Relaxed structures: NaO4Cl

Films of NaO4Cl with (001) faces were cut to different thicknesses. Each has the bulk's composition, and bare surfaces. The in-plane lattice was held at the bulk's, and all atoms relaxed.

NaO4Cl (Cmcm), relaxed in PBEsol (VASP):
{"group": "Cmcm", "cell": {"a": 7.086, "b": 6.427, "c": 7.106}, "sites": [["Cl", "4c", 0, 0.1643, 0.25], ["Na", "4c", 0, 0.3387, 0.75], ["O", "8f", 0, 0.2979, 0.085], ["O", "8g", 0.1663, 0.0314, 0.25]]}

The (001) surface of NaO4Cl (Cmcm), 3.6 Å film, relaxed in PBEsol (VASP):
6
Lattice="4.7833 0.0003 0 -0.4653 4.7606 0 0 0 15.3445" pbc="T T F"
O 1.294 1.427 6.489
Cl 0.732 0.807 7.672
O 4.054 0.947 7.672
Na 2.805 3.093 7.672
O 0.548 4.127 7.672
O 1.294 1.427 8.856

The (001) surface of NaO4Cl (Cmcm), 7.1 Å film, relaxed in PBEsol (VASP):
12
Lattice="4.7833 0.0003 0 -0.4653 4.7606 0 0 0 18.8976" pbc="T T F"
O 1.353 1.491 6.456
Cl 0.748 0.825 7.584
O 4.078 0.976 7.558
O 0.574 4.154 7.558
Na 2.865 3.158 7.742
O 1.283 1.414 8.809
O 3.035 3.347 10.088
Na 1.453 1.602 11.156
O 3.744 0.607 11.34
O 0.24 3.785 11.34
Cl 3.57 3.936 11.314
O 2.965 3.269 12.441

The (001) surface of NaO4Cl (Cmcm), 10.7 Å film, relaxed in PBEsol (VASP):
18
Lattice="4.7833 0.0003 0 -0.4653 4.7606 0 0 0 22.4506" pbc="T T F"
O 1.335 1.472 6.469
Cl 0.729 0.804 7.597
O 4.059 0.954 7.565
O 0.554 4.132 7.565
Na 2.836 3.127 7.707
O 1.26 1.39 8.823
O 3.018 3.328 10.054
O 3.761 0.628 11.225
Na 1.438 1.585 11.225
O 0.258 3.804 11.225
Cl 3.596 3.965 11.225
O 3.018 3.328 12.397
O 1.26 1.39 13.627
Na 2.836 3.127 14.743
Cl 0.729 0.804 14.854
O 4.059 0.954 14.886
O 0.554 4.132 14.886
O 1.335 1.472 15.982

The (001) surface of NaO4Cl (Cmcm), 14.2 Å film, relaxed in PBEsol (VASP):
24
Lattice="4.7833 0.0003 0 -0.4653 4.7606 0 0 0 26.0036" pbc="T T F"
O 1.346 1.485 6.442
O 4.073 0.97 7.545
O 0.569 4.148 7.545
Cl 0.744 0.82 7.573
Na 2.852 3.145 7.703
O 1.278 1.41 8.796
O 3.022 3.332 10.061
O 3.772 0.639 11.217
Na 1.453 1.602 11.191
O 0.269 3.816 11.217
Cl 3.606 3.976 11.227
O 3.036 3.348 12.406
O 1.282 1.413 13.598
Cl 0.712 0.785 14.776
O 4.049 0.945 14.787
Na 2.865 3.158 14.813
O 0.546 4.122 14.787
O 1.296 1.429 15.943
O 3.04 3.351 17.207
Na 1.465 1.616 18.3
Cl 3.574 3.941 18.431
O 3.749 0.613 18.458
O 0.245 3.791 18.458
O 2.971 3.276 19.562
